Relaxed structures: Sn2GeSi

In Sn2GeSi, every Sn atom was replaced by C or Pb. Each began in the structure of Sn2GeSi, and the atoms and the lattice relaxed within its symmetry.

Sn2GeSi (P3m1), relaxed in r2SCAN (our DFT code):
{"group": "P3m1", "cell": {"a": 4.272, "c": 14.17}, "sites": [["Ge", "1b", "1/3", "2/3", 0.4199], ["Ge", "1b", "1/3", "2/3", 0.8857], ["Si", "1a", 0, 0, 0.6681], ["Si", "1a", 0, 0, 0.8361], ["Sn", "1b", "1/3", "2/3", 0.0722], ["Sn", "1b", "1/3", "2/3", 0.6067], ["Sn", "1c", "2/3", "1/3", 0.1558], ["Sn", "1c", "2/3", "1/3", 0.3554]]}

Sn2GeSi (P3m1), relaxed in LDA (CP2K):
{"group": "P3m1", "cell": {"a": 4.196, "c": 13.894}, "sites": [["Ge", "1b", "1/3", "2/3", 0.4191], ["Ge", "1b", "1/3", "2/3", 0.8865], ["Si", "1a", 0, 0, 0.6676], ["Si", "1a", 0, 0, 0.8371], ["Sn", "1b", "1/3", "2/3", 0.0734], ["Sn", "1b", "1/3", "2/3", 0.6062], ["Sn", "1c", "2/3", "1/3", 0.1554], ["Sn", "1c", "2/3", "1/3", 0.3546]]}

C2GeSi (P3m1), unstable to distortion according to a learned potential, relaxed in r2SCAN (our DFT code):
{"group": "P3m1", "cell": {"a": 2.922, "c": 13.495}, "sites": [["C", "1b", "1/3", "2/3", 0.1737], ["C", "1b", "1/3", "2/3", 0.5313], ["C", "1c", "2/3", "1/3", 0.2135], ["C", "1c", "2/3", "1/3", 0.3268], ["Ge", "1b", "1/3", "2/3", 0.0231], ["Ge", "1b", "1/3", "2/3", 0.3876], ["Si", "1a", 0, 0, 0.5828], ["Si", "1a", 0, 0, 0.7611]]}

C2GeSi (P3m1), unstable to distortion according to a learned potential, relaxed in PBEsol (our DFT code):
{"group": "P3m1", "cell": {"a": 2.9, "c": 13.058}, "sites": [["C", "1b", "1/3", "2/3", 0.1669], ["C", "1b", "1/3", "2/3", 0.5364], ["C", "1c", "2/3", "1/3", 0.2068], ["C", "1c", "2/3", "1/3", 0.3233], ["Ge", "1b", "1/3", "2/3", 0.0099], ["Ge", "1b", "1/3", "2/3", 0.389], ["Si", "1a", 0, 0, 0.5918], ["Si", "1a", 0, 0, 0.7759]]}

C2GeSi (P3m1), unstable to distortion according to a learned potential, relaxed in LDA (CP2K):
{"group": "P3m1", "cell": {"a": 2.877, "c": 12.935}, "sites": [["C", "1b", "1/3", "2/3", 0.1674], ["C", "1b", "1/3", "2/3", 0.5357], ["C", "1c", "2/3", "1/3", 0.2073], ["C", "1c", "2/3", "1/3", 0.3248], ["Ge", "1b", "1/3", "2/3", 0.0112], ["Ge", "1b", "1/3", "2/3", 0.3882], ["Si", "1a", 0, 0, 0.5905], ["Si", "1a", 0, 0, 0.7748]]}

Pb2GeSi (P3m1), unstable to distortion according to a learned potential, relaxed in PBEsol (our DFT code):
{"group": "P3m1", "cell": {"a": 3.923, "c": 17.362}, "sites": [["Ge", "1b", "1/3", "2/3", 0.4532], ["Ge", "1b", "1/3", "2/3", 0.8664], ["Pb", "1b", "1/3", "2/3", 0.0295], ["Pb", "1b", "1/3", "2/3", 0.6099], ["Pb", "1c", "2/3", "1/3", 0.1726], ["Pb", "1c", "2/3", "1/3", 0.362], ["Si", "1a", 0, 0, 0.6864], ["Si", "1a", 0, 0, 0.8201]]}

Pb2GeSi (P3m1), unstable to distortion according to a learned potential, relaxed in LDA (CP2K):
{"group": "P3m1", "cell": {"a": 3.908, "c": 16.757}, "sites": [["Ge", "1b", "1/3", "2/3", 0.4527], ["Ge", "1b", "1/3", "2/3", 0.8659], ["Pb", "1b", "1/3", "2/3", 0.0304], ["Pb", "1b", "1/3", "2/3", 0.6103], ["Pb", "1c", "2/3", "1/3", 0.1753], ["Pb", "1c", "2/3", "1/3", 0.3654], ["Si", "1a", 0, 0, 0.6809], ["Si", "1a", 0, 0, 0.8192]]}

Pb2GeSi (P3m1), held on the lattice of Sn2GeSi, relaxed in r2SCAN (our DFT code):
{"group": "P3m1", "cell": {"a": 4.272, "c": 14.167}, "sites": [["Ge", "1b", "1/3", "2/3", 0.4259], ["Ge", "1b", "1/3", "2/3", 0.8727], ["Pb", "1b", "1/3", "2/3", 0.0592], ["Pb", "1b", "1/3", "2/3", 0.6123], ["Pb", "1c", "2/3", "1/3", 0.1598], ["Pb", "1c", "2/3", "1/3", 0.3622], ["Si", "1a", 0, 0, 0.672], ["Si", "1a", 0, 0, 0.836]]}

Pb2GeSi (P3m1), held on the lattice of Sn2GeSi, relaxed in PBEsol (our DFT code):
{"group": "P3m1", "cell": {"a": 4.251, "c": 14.139}, "sites": [["Ge", "1b", "1/3", "2/3", 0.4271], ["Ge", "1b", "1/3", "2/3", 0.8694], ["Pb", "1b", "1/3", "2/3", 0.0567], ["Pb", "1b", "1/3", "2/3", 0.6136], ["Pb", "1c", "2/3", "1/3", 0.1604], ["Pb", "1c", "2/3", "1/3", 0.3627], ["Si", "1a", 0, 0, 0.6729], ["Si", "1a", 0, 0, 0.8372]]}

Pb2GeSi (P3m1), held on the lattice of Sn2GeSi, relaxed in LDA (CP2K):
{"group": "P3m1", "cell": {"a": 4.197, "c": 13.891}, "sites": [["Ge", "1b", "1/3", "2/3", 0.4228], ["Ge", "1b", "1/3", "2/3", 0.8782], ["Pb", "1b", "1/3", "2/3", 0.0652], ["Pb", "1b", "1/3", "2/3", 0.6096], ["Pb", "1c", "2/3", "1/3", 0.1578], ["Pb", "1c", "2/3", "1/3", 0.3588], ["Si", "1a", 0, 0, 0.6705], ["Si", "1a", 0, 0, 0.8371]]}
